NbReS2Te2 (P-6m2)

This crystal was built from MoReS2Te2 (P-6m2; itself made from MoS2 by substitution) by replacing Mo by W, then replacing W by Nb.

Structure relaxed by PBE+D3(BJ) in the program VASP.

Computing times, on virtual CPUs of a shared server
Method | k-points | One run
PBE+D3(BJ) (VASP) | 14×14×3 | 2.9 min on 1 CPU
One run is the wall time to compute the 6-atom cell from scratch, at fixed geometry with those k-points, plus any analysis of its bands, orbitals and charges, which differs between methods.

A machine-learned potential finds that this structure, once disturbed, distorts and gains at least 22 meV per atom. The density of states is a broadened average over interpolated bands, and can be 20% or more from the value at the Fermi level itself. The formation energy's elemental references include the S8 molecule.

The crystal is hexagonal (P-6m2). Its primitive cell in extended XYZ format, in Å:
6
Lattice="3.3729 0 0 -1.6865 2.921 0 0 0 12.8283" pbc="T T T"
S 1.686 0.974 4.99
S 1.686 0.974 7.839
Nb 1.686 0.974 0
Te 0 1.947 1.981
Te 0 1.947 10.847
Re 0 1.947 6.414

Method | Formation energy (eV/atom) | Volume per atom (Å³) | Density of states at E_F (states/eV per atom)
PBE+D3(BJ) | −0.338 | 21.06 | 1.01

It has no band gap in PBE+D3(BJ), and the states at the Fermi level are mainly Re d, Nb d and Te p.